Relaxed structures: SnSi3

Biaxial strain was applied to SnSi3 in the (100) plane. Positive strain is tensile. The atoms and the rest of the lattice relaxed, so that the only stress is the imposed one.

SnSi3 (Cmcm), relaxed in PBEsol (Quantum ESPRESSO):
{"group": "Cmcm", "cell": {"a": 8.163, "b": 11.526, "c": 3.924}, "sites": [["Si", "4c", 0, 0.4367, 0.25], ["Si", "8g", 0.235, 0.3072, 0.25], ["Sn", "4c", 0, 0.0804, 0.75]]}

SnSi3 (Cmcm), relaxed in AM05 (VASP):
{"group": "Cmcm", "cell": {"a": 8.177, "b": 11.539, "c": 3.933}, "sites": [["Si", "4c", 0, 0.4367, 0.25], ["Si", "8g", 0.235, 0.3071, 0.25], ["Sn", "4c", 0, 0.0801, 0.75]]}

SnSi3 (Cmcm), -0.75% biaxial strain in the (100) plane, relaxed in PBEsol (Quantum ESPRESSO):
{"group": "Cmcm", "cell": {"a": 8.211, "b": 11.439, "c": 3.894}, "sites": [["Si", "4c", 0, 0.4365, 0.25], ["Si", "8g", 0.2347, 0.3077, 0.25], ["Sn", "4c", 0, 0.0816, 0.75]]}

SnSi3 (Cmcm), -0.75% biaxial strain in the (100) plane, relaxed in AM05 (VASP):
{"group": "Cmcm", "cell": {"a": 8.224, "b": 11.453, "c": 3.903}, "sites": [["Si", "4c", 0, 0.4364, 0.25], ["Si", "8g", 0.2347, 0.3075, 0.25], ["Sn", "4c", 0, 0.0813, 0.75]]}

SnSi3 (Cmcm), -0.75% biaxial strain in the (100) plane, relaxed in r2SCAN (VASP):
{"group": "Cmcm", "cell": {"a": 8.189, "b": 11.431, "c": 3.953}, "sites": [["Si", "4c", 0, 0.4366, 0.25], ["Si", "8g", 0.237, 0.3074, 0.25], ["Sn", "4c", 0, 0.0788, 0.75]]}

SnSi3 (Cmcm), -1.5% biaxial strain in the (100) plane, relaxed in PBEsol (Quantum ESPRESSO):
{"group": "Cmcm", "cell": {"a": 8.265, "b": 11.353, "c": 3.865}, "sites": [["Si", "4c", 0, 0.4361, 0.25], ["Si", "8g", 0.2344, 0.3081, 0.25], ["Sn", "4c", 0, 0.083, 0.75]]}

SnSi3 (Cmcm), -1.5% biaxial strain in the (100) plane, relaxed in AM05 (VASP):
{"group": "Cmcm", "cell": {"a": 8.276, "b": 11.366, "c": 3.874}, "sites": [["Si", "4c", 0, 0.4361, 0.25], ["Si", "8g", 0.2344, 0.308, 0.25], ["Sn", "4c", 0, 0.0826, 0.75]]}

SnSi3 (Cmcm), -1.5% biaxial strain in the (100) plane, relaxed in r2SCAN (VASP):
{"group": "Cmcm", "cell": {"a": 8.237, "b": 11.344, "c": 3.923}, "sites": [["Si", "4c", 0, 0.4364, 0.25], ["Si", "8g", 0.2366, 0.3079, 0.25], ["Sn", "4c", 0, 0.0801, 0.75]]}

SnSi3 (Cmcm), -2.25% biaxial strain in the (100) plane, relaxed in PBEsol (Quantum ESPRESSO):
{"group": "Cmcm", "cell": {"a": 8.321, "b": 11.266, "c": 3.835}, "sites": [["Si", "4c", 0, 0.4358, 0.25], ["Si", "8g", 0.2339, 0.3087, 0.25], ["Sn", "4c", 0, 0.0846, 0.75]]}

SnSi3 (Cmcm), -2.25% biaxial strain in the (100) plane, relaxed in AM05 (VASP):
{"group": "Cmcm", "cell": {"a": 8.332, "b": 11.28, "c": 3.844}, "sites": [["Si", "4c", 0, 0.4357, 0.25], ["Si", "8g", 0.2339, 0.3085, 0.25], ["Sn", "4c", 0, 0.0842, 0.75]]}

SnSi3 (Cmcm), -2.25% biaxial strain in the (100) plane, relaxed in r2SCAN (VASP):
{"group": "Cmcm", "cell": {"a": 8.291, "b": 11.258, "c": 3.893}, "sites": [["Si", "4c", 0, 0.4361, 0.25], ["Si", "8g", 0.2362, 0.3083, 0.25], ["Sn", "4c", 0, 0.0815, 0.75]]}

SnSi3 (Cmcm), -2.25% biaxial strain in the (100) plane, other dimensions held, relaxed in PBEsol (Quantum ESPRESSO):
{"group": "Cmcm", "cell": {"a": 8.163, "b": 11.266, "c": 3.835}, "sites": [["Si", "4c", 0, 0.4364, 0.25], ["Si", "8g", 0.2334, 0.3079, 0.25], ["Sn", "4c", 0, 0.0834, 0.75]]}

SnSi3 (Cmcm), -2.25% biaxial strain in the (100) plane, other dimensions held, relaxed in AM05 (VASP):
{"group": "Cmcm", "cell": {"a": 8.177, "b": 11.28, "c": 3.844}, "sites": [["Si", "4c", 0, 0.4364, 0.25], ["Si", "8g", 0.2333, 0.3078, 0.25], ["Sn", "4c", 0, 0.083, 0.75]]}

SnSi3 (Cmcm), -2.25% biaxial strain in the (100) plane, other dimensions held, relaxed in r2SCAN (VASP):
{"group": "Cmcm", "cell": {"a": 8.149, "b": 11.258, "c": 3.893}, "sites": [["Si", "4c", 0, 0.4366, 0.25], ["Si", "8g", 0.2358, 0.3077, 0.25], ["Sn", "4c", 0, 0.0805, 0.75]]}
